Relaxed structures: Ba2TiO4

In Ba2TiO4, one Ba atom in 8 (6-fold site) was replaced by Sr or Cs. All runs used one cell of 28 atoms, in which the atoms and the lattice relaxed.

Sr substituting for Ba (6-fold site) in Ba2TiO4 (P21/c), 1 in 8, relaxed in HSE06:
28
Lattice="6.143 -0.0126 0.0434 -0.0157 7.6335 0.0012 0.6295 0.0004 10.5172" pbc="T T T"
O 1.387 3.886 0.662
O 4.073 6.256 0.698
Ba 1.441 6.414 0.804
Ti 1.656 2.143 0.893
O 0.105 1.368 1.444
O 3.025 1.854 2.052
Ba 4.868 3.836 2.154
Ba 4.625 0.022 3.202
O 0.349 5.702 3.206
O 3.251 5.141 3.978
Ti 1.671 5.949 4.428
Ba 1.915 2.593 4.534
O 2.002 0.052 4.648
O 5.41 2.427 4.551
O 4.7 7.561 5.944
Sr 4.817 5.119 6.042
O 1.174 5.192 6.004
Ti 5.056 1.675 6.165
O 3.548 2.524 6.718
O 6.454 1.91 7.3
Ba 2.137 7.593 7.386
Ba 1.886 3.788 8.405
O 3.833 5.68 8.362
O 0.545 6.267 9.106
Ti 5.126 5.458 9.629
Ba 5.313 1.209 9.785
O 2.648 1.359 9.805
O 5.439 3.732 9.92

Sr substituting for Ba (6-fold site) in Ba2TiO4 (P21/c), 1 in 8, relaxed in PBEsol:
28
Lattice="6.0855 -0.013 0.055 -0.0162 7.5714 -0.0009 0.6442 -0.0026 10.4133" pbc="T T T"
O 1.356 3.873 0.676
O 4.038 6.202 0.735
Ba 1.425 6.384 0.81
Ti 1.638 2.122 0.883
O 6.169 1.324 1.481
O 3.015 1.818 2.032
Ba 4.833 3.79 2.13
Ba 4.573 0.002 3.187
O 0.329 5.636 3.18
O 3.245 5.08 3.936
Ti 1.664 5.894 4.389
O 5.368 2.408 4.485
Ba 1.908 2.589 4.487
O 2.009 0.067 4.587
O 4.656 7.478 5.906
Sr 4.78 5.044 5.989
O 1.18 5.148 5.981
Ti 5.023 1.662 6.109
O 3.516 2.53 6.656
O 6.433 1.912 7.231
Ba 2.143 7.542 7.305
Ba 1.876 3.77 8.335
O 3.796 5.65 8.286
O 0.577 6.233 9.019
Ti 5.096 5.415 9.547
Ba 5.284 1.176 9.689
O 2.64 1.35 9.678
O 5.42 3.68 9.815

Sr substituting for Ba (6-fold site) in Ba2TiO4 (P21/c), 1 in 8, relaxed in r2SCAN:
28
Lattice="6.1306 -0.0137 0.0406 -0.017 7.6361 -0.0032 0.6234 -0.0059 10.5117" pbc="T T T"
O 1.388 3.898 0.694
O 4.084 6.251 0.718
Ba 1.44 6.436 0.827
Ti 1.646 2.139 0.885
O 0.092 1.36 1.447
O 3.029 1.81 2.021
Ba 4.849 3.82 2.137
Ba 4.609 0 3.206
O 0.325 5.662 3.228
O 3.248 5.131 3.968
Ti 1.665 5.942 4.429
O 5.372 2.429 4.525
Ba 1.901 2.607 4.514
O 1.993 0.058 4.609
Sr 4.806 5.09 6.037
O 1.186 5.199 6.027
O 4.683 7.551 5.957
Ti 5.04 1.678 6.154
O 3.536 2.543 6.717
O 6.458 1.938 7.264
Ba 2.131 7.604 7.368
Ba 1.88 3.801 8.409
O 3.817 5.706 8.363
O 0.554 6.276 9.104
Ti 5.118 5.458 9.624
Ba 5.294 1.184 9.76
O 2.611 1.36 9.772
O 5.431 3.716 9.885

Cs substituting for Ba (6-fold site) in Ba2TiO4 (P21/c), 1 in 8, spin-polarized, relaxed in HSE06:
28
Lattice="6.169 -0.0445 -0.014 -0.0562 7.7769 -0.0257 0.5337 -0.0388 10.6123" pbc="T T T"
O 1.286 3.939 0.644
Ba 1.487 6.468 0.726
Ti 1.641 2.197 0.846
O 4.263 6.281 0.808
O 0.123 1.404 1.442
O 3.044 1.896 1.967
Ba 4.92 3.887 2.111
Ba 4.698 -0.028 3.073
O 0.382 5.94 3.302
O 3.146 5.183 3.577
Ti 1.817 6.033 4.387
O 5.362 2.323 4.537
Ba 1.891 2.651 4.478
O 2.326 0.068 4.703
O 4.266 7.685 5.792
O 1.576 5.213 5.964
Ti 4.856 1.66 6.137
Cs 4.863 5.03 6.219
O 3.331 2.404 6.721
O 6.206 1.712 7.329
Ba 1.986 7.687 7.497
Ba 1.769 3.841 8.453
O 3.417 5.959 8.939
O 6.458 6.336 9.073
Ba 5.196 1.215 9.832
O 2.51 1.422 9.828
Ti 4.98 5.537 9.761
O 5.252 3.767 9.872

Cs substituting for Ba (6-fold site) in Ba2TiO4 (P21/c), 1 in 8, spin-polarized, relaxed in PBEsol:
28
Lattice="6.1174 -0.039 -0.0015 -0.0494 7.6989 -0.0189 0.5505 -0.0289 10.4978" pbc="T T T"
O 1.273 3.918 0.656
Ba 1.477 6.435 0.721
Ti 1.637 2.169 0.846
O 4.221 6.234 0.824
O 0.113 1.364 1.431
O 3.043 1.863 1.968
Ba 4.897 3.837 2.088
Ba 4.644 -0.031 3.08
O 0.337 5.839 3.256
O 3.135 5.134 3.536
Ti 1.783 5.969 4.342
Ba 1.889 2.64 4.432
O 5.335 2.331 4.467
O 2.25 0.068 4.62
O 4.32 7.634 5.791
O 1.569 5.15 5.935
Ti 4.857 1.676 6.09
Cs 4.82 4.987 6.165
O 3.302 2.389 6.667
O 6.226 1.757 7.28
Ba 2.01 7.631 7.396
Ba 1.752 3.817 8.376
O 3.396 5.916 8.839
O 6.447 6.308 8.989
Ba 5.184 1.179 9.742
O 2.521 1.406 9.71
Ti 4.963 5.494 9.663
O 5.256 3.72 9.775

Cs substituting for Ba (6-fold site) in Ba2TiO4 (P21/c), 1 in 8, spin-polarized, relaxed in r2SCAN:
28
Lattice="6.1607 -0.0471 -0.0221 -0.0594 7.775 -0.0203 0.5189 -0.0318 10.6045" pbc="T T T"
O 1.297 3.946 0.665
Ba 1.484 6.49 0.738
Ti 1.642 2.19 0.846
O 4.276 6.29 0.806
O 0.123 1.396 1.462
O 3.059 1.862 1.949
Ba 4.914 3.873 2.097
Ba 4.681 -0.041 3.086
O 0.345 5.896 3.312
O 3.139 5.205 3.554
Ti 1.795 6.03 4.385
O 5.321 2.342 4.51
Ba 1.875 2.67 4.458
O 2.268 0.075 4.672
O 4.28 7.695 5.819
O 1.585 5.201 5.972
Ti 4.844 1.68 6.13
Cs 4.845 5.025 6.226
O 3.302 2.403 6.722
O 6.213 1.756 7.314
Ba 1.971 7.699 7.476
Ba 1.746 3.849 8.453
O 3.395 5.982 8.931
O 6.446 6.335 9.05
Ti 4.961 5.538 9.748
Ba 5.177 1.188 9.822
O 2.469 1.416 9.81
O 5.227 3.756 9.854
